Relaxed structures: Pd6Ag5Sn

One point defect at a time was put into Pd6Ag5Sn: Pd vacancy (next to 6 Ag, 4 Pd and 2 Sn); Pd-on-Ag antisite (next to 2 Ag, 8 Pd and 2 Sn); Pd-on-Ag antisite (next to 4 Ag and 8 Pd). The perfect cell has 24 atoms. Its lattice was held, and the atoms relaxed.

Pd6Ag5Sn (P2/m), relaxed in r2SCAN:
{"group": "P2/m", "cell": {"a": 4.685, "b": 6.024, "c": 7.003, "beta": 99.29}, "sites": [["Ag", "1d", 0.5, 0, 0], ["Ag", "2m", 0.1568, 0, 0.3371], ["Ag", "2n", 0.1579, 0.5, 0.3437], ["Pd", "2i", 0, 0.2568, 0], ["Pd", "4o", 0.3486, 0.2527, 0.675], ["Sn", "1e", 0.5, 0.5, 0]]}

Pd6Ag5Sn (P2/m), relaxed in PBEsol:
{"group": "P2/m", "cell": {"a": 4.67, "b": 5.914, "c": 6.92, "beta": 97.89}, "sites": [["Ag", "1d", 0.5, 0, 0], ["Ag", "2m", 0.1576, 0, 0.3363], ["Ag", "2n", 0.1575, 0.5, 0.3419], ["Pd", "2i", 0, 0.2544, 0], ["Pd", "4o", 0.3467, 0.2518, 0.6728], ["Sn", "1e", 0.5, 0.5, 0]]}

Pd6Ag5Sn (P2/m), relaxed in r2SCAN+D3(BJ):
{"group": "P2/m", "cell": {"a": 4.657, "b": 5.974, "c": 6.952, "beta": 99.09}, "sites": [["Ag", "1d", 0.5, 0, 0], ["Ag", "2m", 0.1569, 0, 0.3369], ["Ag", "2n", 0.1578, 0.5, 0.3431], ["Pd", "2i", 0, 0.256, 0], ["Pd", "4o", 0.3481, 0.2523, 0.6742], ["Sn", "1e", 0.5, 0.5, 0]]}

A neutral Pd vacancy (next to 6 Ag, 4 Pd and 2 Sn) in Pd6Ag5Sn (P2/m), 24-atom cell, relaxed in r2SCAN:
23
Lattice="-4.6849 6.0242 0.033 -4.6849 -6.0242 0.033 3.6024 0 6.8862" pbc="T T T"
Pd -4.685 -1.535 0.033
Ag -2.25 0.046 0.02
Pd -4.685 1.512 0.033
Pd -4.685 4.408 0.033
Sn -7.003 -3.019 0.053
Ag -4.345 -3.051 2.336
Pd -6.688 -1.501 2.285
Pd -2.011 -1.539 2.26
Ag 0.326 0.028 2.26
Pd -6.678 1.516 2.315
Pd -2.025 1.544 2.268
Ag -4.326 -0.01 2.378
Ag -4.343 3.026 2.417
Ag -1.425 3.026 4.535
Ag -1.423 -3.051 4.616
Ag -1.442 -0.01 4.575
Pd 0.911 1.516 4.637
Pd -3.757 -1.539 4.692
Pd 0.921 -1.501 4.667
Ag -6.093 0.028 4.692
Pd -3.743 1.544 4.684
Sn 1.236 -3.019 6.899
Ag -3.518 0.046 6.932

A neutral Pd vacancy (next to 6 Ag, 4 Pd and 2 Sn) in Pd6Ag5Sn (P2/m), 24-atom cell, relaxed in PBEsol:
23
Lattice="-4.67 5.9144 -0.0275 -4.67 -5.9144 -0.0275 3.6798 0 6.8766" pbc="T T T"
Sn -6.97 -2.969 -0.036
Pd -4.67 -1.486 -0.027
Ag -2.246 0.043 -0.009
Pd -4.67 1.473 -0.027
Pd -4.67 4.336 -0.027
Pd -6.628 -1.468 2.198
Pd -1.963 -1.505 2.229
Ag 0.361 0.027 2.24
Pd -6.62 1.481 2.225
Pd -1.976 1.51 2.239
Ag -4.296 -2.991 2.253
Ag -4.274 -0.009 2.297
Ag -4.294 2.968 2.329
Ag -1.387 -0.009 4.524
Ag -1.367 2.968 4.493
Ag -1.364 -2.991 4.569
Pd -3.697 -1.505 4.593
Pd 0.968 -1.468 4.624
Ag -6.022 0.027 4.582
Pd -3.685 1.51 4.582
Pd 0.959 1.481 4.597
Ag -3.414 0.043 6.831
Sn 1.31 -2.969 6.858

A neutral Pd vacancy (next to 6 Ag, 4 Pd and 2 Sn) in Pd6Ag5Sn (P2/m), 24-atom cell, relaxed in r2SCAN+D3(BJ):
23
Lattice="-4.6568 5.9741 0.0239 -4.6568 -5.9741 0.0239 3.5939 0 6.8468" pbc="T T T"
Sn -6.952 -2.998 0.04
Pd -4.657 -1.511 0.024
Ag -2.227 0.048 0.016
Pd -4.657 1.494 0.024
Pd -4.657 4.37 0.024
Pd -1.993 -1.527 2.246
Ag 0.325 0.032 2.234
Ag -4.316 -3.029 2.3
Pd -6.643 -1.482 2.265
Pd -6.631 1.499 2.294
Pd -2.006 1.529 2.253
Ag -4.293 -0.011 2.354
Ag -4.311 3.001 2.389
Ag -1.426 -0.011 4.54
Ag -1.409 3.001 4.505
Ag -1.404 -3.029 4.594
Pd -3.727 -1.527 4.648
Pd 0.923 -1.482 4.63
Pd -3.714 1.529 4.641
Pd 0.912 1.499 4.6
Ag -6.045 0.032 4.66
Sn 1.232 -2.998 6.855
Ag -3.493 0.048 6.879

A neutral Pd-on-Ag antisite (next to 2 Ag, 8 Pd and 2 Sn) in Pd6Ag5Sn (P2/m), 24-atom cell, relaxed in r2SCAN:
{"group": "C2/m", "cell": {"a": 9.37, "b": 12.048, "c": 7.772, "beta": 117.21}, "sites": [["Ag", "2b", 0, 0.5, 0], ["Ag", "4i", 0.161, 0.5, 0.6636], ["Ag", "4i", 0.1614, 0, 0.6642], ["Ag", "8j", 0.1575, 0.2501, 0.6561], ["Pd", "2a", 0, 0, 0], ["Pd", "8j", 0.0857, 0.3729, 0.323], ["Pd", "8j", 0.0864, 0.1249, 0.3263], ["Pd", "8j", 0.2488, 0.372, 0.0002], ["Sn", "4g", 0, 0.2441, 0]]}

A neutral Pd-on-Ag antisite (next to 2 Ag, 8 Pd and 2 Sn) in Pd6Ag5Sn (P2/m), 24-atom cell, relaxed in PBEsol:
{"group": "C2/m", "cell": {"a": 9.34, "b": 11.829, "c": 7.799, "beta": 118.49}, "sites": [["Ag", "2b", 0, 0.5, 0], ["Ag", "4i", 0.1622, 0.5, 0.6645], ["Ag", "4i", 0.1623, 0, 0.6645], ["Ag", "8j", 0.1585, 0.25, 0.658], ["Pd", "2a", 0, 0, 0], ["Pd", "8j", 0.0857, 0.3735, 0.3258], ["Pd", "8j", 0.0862, 0.1246, 0.328], ["Pd", "8j", 0.2492, 0.3732, 0.0002], ["Sn", "4g", 0, 0.245, 0]]}

A neutral Pd-on-Ag antisite (next to 2 Ag, 8 Pd and 2 Sn) in Pd6Ag5Sn (P2/m), 24-atom cell, relaxed in r2SCAN+D3(BJ):
{"group": "C2/m", "cell": {"a": 9.314, "b": 11.948, "c": 7.733, "beta": 117.4}, "sites": [["Ag", "2b", 0, 0.5, 0], ["Ag", "4i", 0.1612, 0.5, 0.6638], ["Ag", "4i", 0.1615, 0, 0.6643], ["Ag", "8j", 0.1578, 0.2502, 0.6568], ["Pd", "2a", 0, 0, 0], ["Pd", "8j", 0.0858, 0.3732, 0.324], ["Pd", "8j", 0.0865, 0.1248, 0.3271], ["Pd", "8j", 0.2488, 0.3724, 0.0002], ["Sn", "4g", 0, 0.2444, 0]]}

A neutral Pd-on-Ag antisite (next to 4 Ag and 8 Pd) in Pd6Ag5Sn (P2/m), 24-atom cell, relaxed in r2SCAN:
24
Lattice="-4.6849 6.0242 0.033 -4.6849 -6.0242 0.033 3.6024 0 6.8862" pbc="T T T"
Sn -2.354 -3.002 0.017
Sn -2.354 3.002 0.017
Pd -4.693 -4.481 0.055
Ag -7.052 0 0.061
Pd -4.693 4.481 0.055
Pd -6.679 -1.514 2.296
Pd -1.961 -1.511 2.257
Pd 0.381 0 2.327
Pd -6.679 1.514 2.296
Pd -1.961 1.511 2.257
Ag -4.311 -3.011 2.405
Ag -4.309 0 2.357
Ag -4.311 3.011 2.405
Ag -1.444 -3.024 4.547
Ag -1.444 3.024 4.547
Pd 0.902 -1.515 4.642
Ag -6.129 0 4.636
Ag -1.438 0 4.579
Pd 0.902 1.515 4.642
Pd -3.769 -1.522 4.696
Pd -3.769 1.522 4.696
Pd -1.102 -1.549 6.913
Ag 1.245 0 6.894
Pd -1.102 1.549 6.913

A neutral Pd-on-Ag antisite (next to 4 Ag and 8 Pd) in Pd6Ag5Sn (P2/m), 24-atom cell, relaxed in PBEsol:
24
Lattice="-4.67 5.9144 -0.0275 -4.67 -5.9144 -0.0275 3.6798 0 6.8766" pbc="T T T"
Pd -4.677 -4.415 -0.007
Sn -2.344 -2.949 -0.014
Ag -7.025 0 -0.031
Sn -2.344 2.949 -0.014
Pd -4.677 4.415 -0.007
Pd -6.623 -1.48 2.208
Pd -1.92 -1.478 2.231
Pd -6.623 1.48 2.208
Pd -1.92 1.478 2.231
Ag -4.266 -2.957 2.317
Ag -4.261 0 2.277
Pd 0.414 0 2.308
Ag -4.266 2.957 2.317
Ag -1.384 -2.969 4.504
Ag -6.056 0 4.524
Ag -1.383 0 4.531
Ag -1.384 2.969 4.504
Pd -3.707 -1.49 4.592
Pd 0.951 -1.481 4.599
Pd -3.707 1.49 4.592
Pd 0.951 1.481 4.599
Pd -1.007 -1.508 6.844
Pd -1.007 1.508 6.844
Ag 1.33 0 6.854

A neutral Pd-on-Ag antisite (next to 4 Ag and 8 Pd) in Pd6Ag5Sn (P2/m), 24-atom cell, relaxed in r2SCAN+D3(BJ):
24
Lattice="-4.6568 5.9741 0.0239 -4.6568 -5.9741 0.0239 3.5939 0 6.8468" pbc="T T T"
Pd -4.666 -4.448 0.043
Sn -2.34 -2.978 0.013
Ag -7.009 0 0.047
Sn -2.34 2.978 0.013
Pd -4.666 4.448 0.043
Pd -1.945 -1.497 2.244
Pd -1.945 1.497 2.244
Pd -6.631 -1.5 2.273
Ag -4.278 0 2.331
Pd 0.384 0 2.31
Pd -6.631 1.5 2.273
Ag -4.28 -2.986 2.376
Ag -4.28 2.986 2.376
Ag -1.428 -2.998 4.518
Ag -1.423 0 4.548
Ag -1.428 2.998 4.518
Pd 0.904 -1.5 4.608
Ag -6.085 0 4.594
Pd 0.904 1.5 4.608
Pd -3.741 -1.507 4.651
Pd -3.741 1.507 4.651
Pd -1.081 -1.531 6.865
Ag 1.251 0 6.851
Pd -1.081 1.531 6.865
